Relaxed structures: Ga6PAs4Sb

One point defect at a time was put into Ga6PAs4Sb: Sb-on-Ga antisite (site 3 of 6); Ga vacancy (site 4 of 6). The perfect cell has 24 atoms. Its lattice was held, and the atoms relaxed.

Ga6PAs4Sb (Pmm2), relaxed in PBEsol:
{"group": "Pmm2", "cell": {"a": 4.034, "b": 4.034, "c": 17.048}, "sites": [["As", "1b", 0, 0.5, 0.0711], ["As", "1b", 0, 0.5, 0.4249], ["As", "1b", 0, 0.5, 0.754], ["As", "1c", 0.5, 0, 0.5896], ["Ga", "1a", 0, 0, 0.3426], ["Ga", "1a", 0, 0, 0.6719], ["Ga", "1a", 0, 0, 0.9888], ["Ga", "1d", 0.5, 0.5, 0.1532], ["Ga", "1d", 0.5, 0.5, 0.5073], ["Ga", "1d", 0.5, 0.5, 0.8361], ["P", "1c", 0.5, 0, 0.9125], ["Sb", "1c", 0.5, 0, 0.2479]]}

A neutral Sb-on-Ga antisite (site 3 of 6) in Ga6PAs4Sb (Pmm2), 24-atom cell, relaxed in r2SCAN:
24
Lattice="-4.0406 4.0406 0 -4.0406 -4.0406 0 4.0406 0 17.0948" pbc="T T T"
As -4.041 -2.048 1.105
As -4.041 2.048 1.105
Ga -2.02 -2.02 2.472
Ga -2.02 2.02 2.472
Sb -5.924 0 4.056
Sb -2.157 0 4.056
Ga -4.041 0 5.842
Sb 0 0 5.924
As -4.041 -1.787 7.467
As -4.041 1.787 7.467
Ga -2.02 -2.02 8.81
Ga -2.02 2.02 8.81
As -1.978 0 10.18
As 1.978 0 10.18
Ga -4.041 0 11.511
Ga 0 0 11.599
As 0 -2.041 12.919
As 0 2.041 12.919
Ga -2.02 -2.02 14.286
Ga -2.02 2.02 14.286
P -2.006 0 15.559
P 2.006 0 15.559
Ga -4.041 0 16.793
Ga 0 0 16.854

A neutral Sb-on-Ga antisite (site 3 of 6) in Ga6PAs4Sb (Pmm2), 24-atom cell, relaxed in PBEsol:
24
Lattice="-4.034 4.034 0 -4.034 -4.034 0 4.034 0 17.0479" pbc="T T T"
As -4.034 -2.042 1.103
As -4.034 2.042 1.103
Ga -2.017 -2.017 2.466
Ga -2.017 2.017 2.466
Sb -5.929 0 4.049
Sb -2.139 0 4.049
Ga -4.034 0 5.802
Sb 0 0 5.927
As -4.034 -1.769 7.443
As -4.034 1.769 7.443
Ga -2.017 -2.017 8.783
Ga -2.017 2.017 8.783
As -1.972 0 10.151
As 1.972 0 10.151
Ga -4.034 0 11.474
Ga 0 0 11.574
As 0 -2.041 12.886
As 0 2.041 12.886
Ga -2.017 -2.017 14.251
Ga -2.017 2.017 14.251
P -2.002 0 15.518
P 2.002 0 15.518
Ga -4.034 0 16.744
Ga 0 0 16.806

A neutral Ga vacancy (site 4 of 6) in Ga6PAs4Sb (Pmm2), 24-atom cell, relaxed in r2SCAN:
23
Lattice="-4.0406 4.0406 0 -4.0406 -4.0406 0 4.0406 0 17.0948" pbc="T T T"
As -4.033 -2.02 1.222
As -4.048 2.02 1.222
Ga -2.02 2.02 2.608
Ga -2.02 -2.02 2.652
Sb -6.061 -0.028 4.306
Sb -2.02 0.028 4.306
Ga -4.041 0 6.032
Ga 0 0 6.032
As -3.866 -2.02 7.403
As -4.215 2.02 7.403
Ga -2.02 2.02 8.484
As 2.02 -0.099 10.005
As -2.02 0.099 10.005
Ga -4.041 0 11.388
Ga 0 0 11.388
As -0.019 -2.02 12.841
As 0.019 2.02 12.841
Ga -2.02 2.02 14.229
Ga -2.02 -2.02 14.266
P -2.02 0.007 15.579
P 2.02 -0.007 15.579
Ga -4.041 0 16.883
Ga 0 0 16.883

A neutral Ga vacancy (site 4 of 6) in Ga6PAs4Sb (Pmm2), 24-atom cell, relaxed in PBEsol:
23
Lattice="-4.034 4.034 0 -4.034 -4.034 0 4.034 0 17.0479" pbc="T T T"
As -4.016 -2.017 1.214
As -4.052 2.017 1.214
Ga -2.017 2.017 2.584
Ga -2.017 -2.017 2.66
Sb -6.051 -0.044 4.368
Sb -2.017 0.044 4.368
Ga -4.034 0 6.099
Ga 0 0 6.099
As -3.833 -2.017 7.489
As -4.235 2.017 7.489
Ga -2.017 2.017 8.638
As -2.017 -0.129 9.875
As 2.017 0.129 9.875
Ga -4.034 0 11.286
Ga 0 0 11.286
As 0.016 -2.017 12.749
As -0.016 2.017 12.749
Ga -2.017 -2.017 14.146
Ga -2.017 2.017 14.172
P -2.017 -0.006 15.503
P 2.017 0.006 15.503
Ga -4.034 0 16.805
Ga 0 0 16.805
